Relaxed structures: Sn2AsPCl2

Sheets with different numbers of (100) layers were taken from layered Sn2AsPCl2, stacked as in the bulk. Indices refer to the conventional cell of the ordered crystal (Pm). On the hexagonal axes of the simpler crystal in which As and P aren't told apart, (100) is of the type {0001}. Each sheet stands free in vacuum, and its atoms and in-plane lattice relaxed.

A sheet of Sn2AsPCl2 (Pm), 1 layer, relaxed in r2SCAN+D3(BJ):
6
Lattice="6.9158 0 0 0 3.9974 0 0 0 16.6523" pbc="T T F"
Cl 0.371 0.666 6.574
Cl 3.85 2.665 6.568
Sn 0.402 0.666 8.895
Sn 3.827 2.665 8.89
P 2.69 0.666 9.952
As 6.15 2.665 10.099

A sheet of Sn2AsPCl2 (Pm), 1 layer, relaxed in rVV10:
6
Lattice="7.0306 0 0 0 4.0644 0 0 0 16.6523" pbc="T T F"
Cl 0.376 0.677 6.538
Cl 3.914 2.71 6.53
Sn 0.412 0.677 8.898
Sn 3.888 2.71 8.89
P 2.735 0.677 9.981
As 6.253 2.71 10.14

A sheet of Sn2AsPCl2 (Pm), 2 layers, relaxed in r2SCAN+D3(BJ):
12
Lattice="6.9122 0 0 0 3.9951 0 0 0 22.9087" pbc="T T F"
Cl 0.377 0.666 6.428
Cl 3.845 2.663 6.431
Sn 0.405 0.666 8.75
Sn 3.825 2.663 8.753
P 2.688 0.666 9.816
As 6.151 2.663 9.956
Cl 0.382 0.666 12.972
Cl 3.838 2.663 12.961
Sn 0.408 0.666 15.296
Sn 3.827 2.663 15.285
P 2.694 0.666 16.352
As 6.149 2.663 16.496

A sheet of Sn2AsPCl2 (Pm), 2 layers, relaxed in rVV10:
12
Lattice="7.0346 0 0 0 4.0654 0 0 0 22.9087" pbc="T T F"
Cl 0.383 0.678 6.439
Cl 3.911 2.71 6.441
Sn 0.416 0.678 8.8
Sn 3.891 2.71 8.802
P 2.735 0.678 9.897
As 6.26 2.71 10.051
Cl 0.39 0.678 12.882
Cl 3.901 2.71 12.869
Sn 3.892 2.71 15.239
Sn 0.42 0.678 15.253
P 2.743 0.678 16.334
As 6.259 2.71 16.489

A sheet of Sn2AsPCl2 (Pm), 3 layers, relaxed in r2SCAN+D3(BJ):
18
Lattice="6.9197 0 0 0 3.9951 0 0 0 29.1652" pbc="T T F"
Cl 0.374 0.666 6.299
Cl 3.848 2.663 6.3
Sn 0.409 0.666 8.621
Sn 3.832 2.663 8.623
P 2.69 0.666 9.689
As 6.154 2.663 9.834
Cl 0.391 0.666 12.826
Cl 3.84 2.663 12.823
Sn 0.409 0.666 15.156
Sn 3.83 2.663 15.153
P 2.695 0.666 16.215
As 6.157 2.663 16.355
Cl 3.851 2.663 19.341
Cl 0.389 0.666 19.355
Sn 0.414 0.666 21.684
Sn 3.834 2.663 21.671
P 2.701 0.666 22.731
As 6.16 2.663 22.876

A sheet of Sn2AsPCl2 (Pm), 3 layers, relaxed in rVV10:
18
Lattice="7.0577 0 0 0 4.0668 0 0 0 29.1652" pbc="T T F"
Cl 0.375 0.678 6.391
Cl 3.919 2.711 6.389
Sn 0.424 0.678 8.751
Sn 3.906 2.711 8.752
P 2.739 0.678 9.853
As 6.27 2.711 10.015
Cl 0.406 0.678 12.783
Cl 3.908 2.711 12.779
Sn 0.422 0.678 15.166
Sn 3.905 2.711 15.16
P 2.748 0.678 16.249
As 6.28 2.711 16.402
Cl 0.404 0.678 19.181
Cl 3.926 2.711 19.166
Sn 3.91 2.711 21.548
Sn 0.43 0.678 21.563
P 2.756 0.678 22.624
As 6.285 2.711 22.779
